Relaxed structures: V3Nb3Ge2Si

In V3Nb3Ge2Si, the spins of the V atoms were started parallel, alternating in sign from one plane of V to the next, or absent. Indices refer to the conventional cell of the ordered crystal (P-62m). The atoms, the lattice and the sizes of the moments relaxed in each state.

V3Nb3Ge2Si (P-62m), spins ferromagnetic, relaxed in r2SCAN (VASP):
{"group": "P-62m", "cell": {"a": 6.783, "c": 3.456}, "sites": [["Ge", "2c", "1/3", "2/3", 0], ["Nb", "3g", 0, 0.4036, 0.5], ["Si", "1b", 0, 0, 0.5], ["V", "3f", 0, 0.7487, 0]]}

V3Nb3Ge2Si (P-62m), spins ferromagnetic, relaxed in PBEsol (GPAW):
{"group": "P-62m", "cell": {"a": 6.744, "c": 3.406}, "sites": [["Ge", "2c", "1/3", "2/3", 0], ["Nb", "3g", 0, 0.4027, 0.5], ["Si", "1b", 0, 0, 0.5], ["V", "3f", 0, 0.7485, 0]]}

V3Nb3Ge2Si (P-62m), spins alternating (0001) planes, relaxed in r2SCAN (VASP):
{"group": "P-62m", "cell": {"a": 6.803, "c": 3.412}, "sites": [["Ge", "2c", "1/3", "2/3", 0], ["Nb", "3g", 0, 0.6, 0.5], ["Si", "1b", 0, 0, 0.5], ["V", "3f", 0, 0.2514, 0]]}

V3Nb3Ge2Si (P-62m), spins alternating (0001) planes, relaxed in PBEsol (GPAW):
{"group": "P-62m", "cell": {"a": 6.77, "c": 3.364}, "sites": [["Ge", "2c", "1/3", "2/3", 0], ["Nb", "3g", 0, 0.3998, 0.5], ["Si", "1b", 0, 0, 0.5], ["V", "3f", 0, 0.7469, 0]]}

V3Nb3Ge2Si (P-62m), no spin, relaxed in r2SCAN (VASP):
{"group": "P-62m", "cell": {"a": 6.794, "c": 3.395}, "sites": [["Ge", "2c", "1/3", "2/3", 0], ["Nb", "3g", 0, 0.3999, 0.5], ["Si", "1b", 0, 0, 0.5], ["V", "3f", 0, 0.7476, 0]]}

V3Nb3Ge2Si (P-62m), no spin, relaxed in PBEsol (GPAW):
{"group": "P-62m", "cell": {"a": 6.77, "c": 3.364}, "sites": [["Ge", "2c", "1/3", "2/3", 0], ["Nb", "3g", 0, 0.3998, 0.5], ["Si", "1b", 0, 0, 0.5], ["V", "3f", 0, 0.7469, 0]]}
